Relaxed structures: Cd3HgZn3Te7

In Cd3HgZn3Te7, one Zn atom in 9 (site 2 of 3) was replaced by Al, Mn or In. All runs used one cell of 42 atoms, in which the atoms and the lattice relaxed.

Cd3HgZn3Te7 (Cm), relaxed in r2SCAN:
{"group": "Cm", "cell": {"a": 14.95, "b": 4.491, "c": 13.507, "beta": 95.84}, "sites": [["Cd", "2a", 0.0025, 0, 0.0021], ["Cd", "2a", 0.0752, 0.5, 0.293], ["Cd", "2a", 0.4289, 0, 0.7118], ["Hg", "2a", 0.3521, 0.5, 0.4192], ["Te", "2a", 0.0413, 0, 0.4094], ["Te", "2a", 0.1141, 0.5, 0.6822], ["Te", "2a", 0.1842, 0, 0.9582], ["Te", "2a", 0.2508, 0.5, 0.2309], ["Te", "2a", 0.3116, 0, 0.5345], ["Te", "2a", 0.3863, 0.5, 0.8238], ["Te", "2a", 0.4591, 0, 0.1138], ["Zn", "2a", 0.1443, 0, 0.5814], ["Zn", "2a", 0.2147, 0.5, 0.857], ["Zn", "2a", 0.2848, 0, 0.1328]]}

Cd3HgZn3Te7 (Cm), relaxed in PBEsol:
{"group": "Cm", "cell": {"a": 14.804, "b": 4.453, "c": 13.377, "beta": 95.82}, "sites": [["Cd", "2a", 0.0025, 0, 0.002], ["Cd", "2a", 0.0755, 0.5, 0.2926], ["Cd", "2a", 0.4287, 0, 0.712], ["Hg", "2a", 0.3526, 0.5, 0.4198], ["Te", "2a", 0.0414, 0, 0.4087], ["Te", "2a", 0.1137, 0.5, 0.682], ["Te", "2a", 0.184, 0, 0.9582], ["Te", "2a", 0.2512, 0.5, 0.2313], ["Te", "2a", 0.3117, 0, 0.5345], ["Te", "2a", 0.3862, 0.5, 0.8238], ["Te", "2a", 0.4594, 0, 0.1136], ["Zn", "2a", 0.144, 0, 0.5814], ["Zn", "2a", 0.2143, 0.5, 0.8571], ["Zn", "2a", 0.2847, 0, 0.133]]}

Al substituting for Zn (site 2 of 3) in Cd3HgZn3Te7 (Cm), 1 in 9, relaxed in r2SCAN:
42
Lattice="7.4922 -6.7812 -0.0278 -7.4922 -6.7812 0.0278 1.4121 0 -13.4621" pbc="T T T"
Te -1.397 -9.05 -12.853
Te 6.094 -6.781 -12.894
Te -1.397 -4.513 -12.853
Zn 5.467 -9.029 -11.566
Zn 5.467 -4.533 -11.566
Zn -1.982 -6.781 -11.514
Te 2.858 -9.053 -11.117
Te -4.608 -6.781 -11.106
Te 2.858 -4.509 -11.117
Cd 2.124 -11.324 -9.613
Cd 2.096 -6.781 -9.64
Cd 2.124 -2.238 -9.613
Te -0.721 -11.313 -9.156
Te -0.712 -6.781 -9.161
Te -0.721 -2.249 -9.156
Zn -1.349 -9.013 -7.808
Al 6.14 -6.781 -7.842
Zn -1.349 -4.549 -7.808
Te -3.901 -9.064 -7.188
Te 3.593 -6.781 -7.217
Te -3.901 -4.498 -7.188
Hg -4.583 -6.781 -5.662
Hg 2.792 -9.07 -5.621
Hg 2.792 -4.492 -5.621
Te -0.066 -9.024 -5.493
Te 7.444 -6.781 -5.543
Te -0.066 -4.538 -5.493
Cd -0.765 -11.275 -3.964
Cd -0.765 -2.287 -3.964
Cd -0.761 -6.781 -3.927
Te 4.051 -9.037 -3.077
Te 4.051 -4.525 -3.077
Te -3.455 -6.781 -3.048
Zn 3.402 -6.781 -1.776
Zn -4.082 -9.045 -1.744
Zn -4.082 -4.517 -1.744
Te 0.762 -11.308 -1.563
Te 0.762 -2.255 -1.563
Te 0.762 -6.781 -1.532
Cd -0.044 -9.054 -0.068
Cd 7.453 -6.781 -0.096
Cd -0.044 -4.509 -0.068

Al substituting for Zn (site 2 of 3) in Cd3HgZn3Te7 (Cm), 1 in 9, relaxed in PBEsol:
42
Lattice="7.454 -6.681 -0.0044 -7.454 -6.681 0.0044 1.3632 0 -13.3351" pbc="T T T"
Te -1.431 -8.914 -12.767
Te 6.021 -6.681 -12.784
Te -1.431 -4.448 -12.767
Zn 5.393 -8.897 -11.458
Zn 5.393 -4.465 -11.458
Zn -2.018 -6.681 -11.428
Te 2.806 -8.922 -10.999
Te -4.623 -6.681 -11.018
Te 2.806 -4.44 -10.999
Cd 2.057 -11.161 -9.505
Cd 2.034 -6.681 -9.532
Cd 2.057 -2.201 -9.505
Te -0.759 -11.136 -9.098
Te -0.749 -6.681 -9.097
Te -0.759 -2.226 -9.098
Zn -1.366 -8.88 -7.729
Al 6.072 -6.681 -7.736
Zn -1.366 -4.482 -7.729
Te -3.909 -8.921 -7.142
Te 3.522 -6.681 -7.131
Te -3.909 -4.441 -7.142
Hg -4.605 -6.681 -5.603
Te -0.058 -8.892 -5.453
Hg 2.763 -8.948 -5.546
Te 7.414 -6.681 -5.461
Te -0.058 -4.47 -5.453
Hg 2.763 -4.414 -5.546
Cd -0.748 -11.105 -3.905
Cd -0.743 -6.681 -3.878
Cd -0.748 -2.257 -3.905
Te 4.04 -8.904 -3.057
Te -3.425 -6.681 -3.057
Te 4.04 -4.458 -3.057
Zn -4.067 -8.91 -1.752
Zn 3.376 -6.681 -1.761
Zn -4.067 -4.452 -1.752
Te 0.766 -11.139 -1.538
Te 0.762 -6.681 -1.511
Te 0.766 -2.223 -1.538
Cd 7.41 -6.681 -0.054
Cd -0.046 -8.919 -0.044
Cd -0.046 -4.443 -0.044

Mn substituting for Zn (site 2 of 3) in Cd3HgZn3Te7 (Cm), 1 in 9, spin-polarized, relaxed in r2SCAN:
42
Lattice="7.4835 -6.7532 -0.0017 -7.4835 -6.7532 0.0017 1.3637 0 -13.4558" pbc="T T T"
Te -1.451 -8.995 -12.907
Te 6.04 -6.753 -12.897
Te -1.451 -4.512 -12.907
Zn 5.447 -9.017 -11.555
Zn 5.447 -4.489 -11.555
Zn -2.054 -6.753 -11.537
Te 2.839 -8.992 -11.088
Te -4.663 -6.753 -11.078
Te 2.839 -4.514 -11.088
Cd 2.051 -11.24 -9.588
Cd 2.03 -6.753 -9.573
Cd 2.051 -2.267 -9.588
Te -0.762 -11.192 -9.212
Te -0.783 -6.753 -9.187
Te -0.762 -2.314 -9.212
Zn -1.373 -8.983 -7.826
Mn 6.134 -6.753 -7.842
Zn -1.373 -4.524 -7.826
Te -3.94 -9.008 -7.189
Te 3.505 -6.753 -7.17
Te -3.94 -4.499 -7.189
Hg 2.757 -9.015 -5.63
Hg -4.675 -6.753 -5.637
Hg 2.757 -4.491 -5.63
Te -0.081 -9.01 -5.502
Te 7.448 -6.753 -5.459
Te -0.081 -4.496 -5.502
Cd -0.729 -11.252 -3.919
Cd -0.72 -6.753 -3.939
Cd -0.729 -2.254 -3.919
Te 4.036 -9.003 -3.109
Te -3.433 -6.753 -3.105
Te 4.036 -4.503 -3.109
Zn -4.083 -9.003 -1.794
Zn 3.402 -6.753 -1.785
Zn -4.083 -4.504 -1.794
Te 0.769 -11.25 -1.517
Te 0.769 -6.753 -1.529
Te 0.769 -2.256 -1.517
Cd -0.031 -8.998 -0.021
Cd 7.455 -6.753 -0.029
Cd -0.031 -4.508 -0.021

Mn substituting for Zn (site 2 of 3) in Cd3HgZn3Te7 (Cm), 1 in 9, spin-polarized, relaxed in PBEsol:
42
Lattice="7.4048 -6.6908 -0.0007 -7.4048 -6.6908 0.0007 1.3476 0 -13.3165" pbc="T T T"
Te -1.435 -8.914 -12.77
Te 5.976 -6.691 -12.759
Te -1.435 -4.467 -12.77
Zn 5.393 -8.931 -11.428
Zn -2.026 -6.691 -11.417
Zn 5.393 -4.451 -11.428
Te 2.803 -8.913 -10.97
Te -4.615 -6.691 -10.962
Te 2.803 -4.469 -10.97
Cd 2.02 -11.14 -9.486
Cd 2.019 -6.691 -9.471
Cd 2.02 -2.241 -9.486
Te -0.763 -11.11 -9.096
Te -0.766 -6.691 -9.088
Te -0.763 -2.271 -9.096
Mn 6.078 -6.691 -7.767
Zn -1.356 -8.902 -7.744
Zn -1.356 -4.48 -7.744
Te -3.904 -8.923 -7.114
Te 3.508 -6.691 -7.104
Te -3.904 -4.459 -7.114
Hg 2.73 -8.924 -5.587
Hg -4.649 -6.691 -5.583
Hg 2.73 -4.458 -5.587
Te -0.077 -8.925 -5.44
Te 7.347 -6.691 -5.428
Te -0.077 -4.457 -5.44
Cd -0.723 -11.152 -3.882
Cd -0.719 -6.691 -3.894
Cd -0.723 -2.23 -3.882
Te 3.992 -8.918 -3.083
Te -3.405 -6.691 -3.078
Te 3.992 -4.463 -3.083
Zn -4.037 -8.922 -1.778
Zn 3.371 -6.691 -1.769
Zn -4.037 -4.46 -1.778
Te 0.757 -11.148 -1.503
Te 0.758 -6.691 -1.51
Te 0.757 -2.234 -1.503
Cd -0.031 -8.916 -0.021
Cd 7.376 -6.691 -0.026
Cd -0.031 -4.465 -0.021

In substituting for Zn (site 2 of 3) in Cd3HgZn3Te7 (Cm), 1 in 9, relaxed in r2SCAN:
42
Lattice="7.5081 -6.8201 -0.0166 -7.5081 -6.8201 0.0166 1.3949 0 -13.4709" pbc="T T T"
Te -1.423 -9.064 -12.933
Te 6.111 -6.82 -12.911
Te -1.423 -4.576 -12.933
Zn 5.508 -9.127 -11.625
Zn -2.035 -6.82 -11.55
Zn 5.508 -4.513 -11.625
Te 2.91 -9.059 -11.113
Te -4.649 -6.82 -11.074
Te 2.91 -4.582 -11.113
Cd 2.14 -11.328 -9.638
Cd 2.074 -6.82 -9.594
Cd 2.14 -2.313 -9.638
Te -0.685 -11.13 -9.281
Te -0.685 -2.511 -9.281
Te -0.748 -6.82 -9.201
In 6.197 -6.82 -7.951
Zn -1.373 -9.006 -7.816
Zn -1.373 -4.634 -7.816
Te -3.943 -9.107 -7.186
Te -3.943 -4.533 -7.186
Te 3.448 -6.82 -7.12
Hg -4.659 -6.82 -5.681
Hg 2.727 -9.14 -5.611
Hg 2.727 -4.5 -5.611
Te -0.117 -9.096 -5.474
Te -0.117 -4.544 -5.474
Te 7.502 -6.82 -5.375
Cd -0.768 -11.339 -3.89
Cd -0.743 -6.82 -3.917
Cd -0.768 -2.301 -3.89
Te 4.029 -9.092 -3.093
Te -3.47 -6.82 -3.112
Te 4.029 -4.548 -3.093
Zn -4.103 -9.082 -1.797
Zn 3.409 -6.82 -1.775
Zn -4.103 -4.558 -1.797
Te 0.77 -11.355 -1.501
Te 0.772 -6.82 -1.517
Te 0.77 -2.285 -1.501
Cd 7.493 -6.82 -0.058
Cd -0.024 -9.082 -0.021
Cd -0.024 -4.558 -0.021

In substituting for Zn (site 2 of 3) in Cd3HgZn3Te7 (Cm), 1 in 9, relaxed in PBEsol:
42
Lattice="7.4284 -6.7658 -0.0128 -7.4284 -6.7658 0.0128 1.3736 0 -13.3403" pbc="T T T"
Te -1.414 -8.994 -12.806
Te 6.037 -6.766 -12.786
Te -1.414 -4.538 -12.806
Zn 5.444 -9.05 -11.513
Zn 5.444 -4.482 -11.513
Zn -2.014 -6.766 -11.444
Te 2.866 -8.991 -11.003
Te -4.608 -6.766 -10.969
Te 2.866 -4.54 -11.003
Cd 2.111 -11.243 -9.543
Cd 2.05 -6.766 -9.512
Cd 2.111 -2.289 -9.543
Te -0.684 -11.046 -9.189
Te -0.684 -2.485 -9.189
Te -0.741 -6.766 -9.114
In 6.122 -6.766 -7.867
Zn -1.354 -8.934 -7.736
Zn -1.354 -4.598 -7.736
Te -3.906 -9.029 -7.118
Te 3.391 -6.766 -7.05
Te -3.906 -4.503 -7.118
Hg 2.712 -9.074 -5.564
Hg -4.626 -6.766 -5.628
Hg 2.712 -4.458 -5.564
Te -0.104 -9.023 -5.416
Te -0.104 -4.509 -5.416
Te 7.411 -6.766 -5.306
Cd -0.762 -11.242 -3.851
Cd -0.734 -6.766 -3.879
Cd -0.762 -2.289 -3.851
Te 3.981 -9.021 -3.063
Te -3.434 -6.766 -3.089
Te 3.981 -4.51 -3.063
Zn -4.056 -9.007 -1.784
Zn 3.373 -6.766 -1.763
Zn -4.056 -4.525 -1.784
Te 0.757 -11.266 -1.485
Te 0.757 -6.766 -1.498
Te 0.757 -2.265 -1.485
Cd 7.413 -6.766 -0.053
Cd -0.024 -9.012 -0.023
Cd -0.024 -4.52 -0.023
